Cubic Sr3PbTe4 from first principles

This crystal was derived from SrTe (Fm-3m) by replacing 25% of the Sr by Pb in an ordered pattern.

How was it computed?
The geometry is from PBEsol (VASP, 450 eV cutoff) under symmetry constraints. Values from the machine-learned potential PET-OMAD-S follow a separate relaxation.

Computing times, on virtual CPUs of a shared server
Method | k-points | One run
PBEsol (VASP) | 4×4×4 | 1.7 min on 1 CPU
PET-OMAD-S | n/a | under 1 s on 1 CPU
One run is the wall time to compute the 8-atom cell from scratch, at fixed geometry with those k-points, plus any analysis of its bands, orbitals and charges, which differs between methods.

Spin-orbit coupling is left out of the properties listed below, though the crystal holds Pb and Te.

Where are the atoms?
data_Sr3PbTe4
_symmetry_space_group_name_H-M 'Pm-3m'
_symmetry_Int_Tables_number 221
_cell_length_a 6.581
_cell_length_b 6.581
_cell_length_c 6.581
_cell_angle_alpha 90
_cell_angle_beta 90
_cell_angle_gamma 90
loop_
_atom_site_label
_atom_site_fract_x
_atom_site_fract_y
_atom_site_fract_z
Pb1 0 0 0
Sr1 0 0.5 0.5
Te1 0.5 0.5 0.5
Te2 0 0 0.5

Sr has 6 Te at 3.29 Å.

What is known of its stability?
At 0 K, PBEsol finds it unstable, with imaginary vibration in a supercell of 32 atoms (down to 38i cm⁻¹).

What does the calculation predict?
Property | Method and value
Band gap (eV) | PBEsol gives 1.31
Formation energy (eV/atom) | PBEsol gives −1.381, PET-OMAD-S gives −1.396
Volume per atom (Å³) | PBEsol gives 35.63, PET-OMAD-S gives 35.42
Bulk modulus (GPa) | PBEsol gives 37, PET-OMAD-S gives 35
Harmonic-mean electron mass (m_e) | PBEsol gives 0.144
Harmonic-mean hole mass (m_e) | PBEsol gives 0.38
Long-wavelength refractive index | PBEsol gives 3.03
Shear modulus (GPa) | PBEsol gives 21, PET-OMAD-S gives 20

In PBEsol the valence edge is mainly Te p; the conduction edge is mainly Pb p.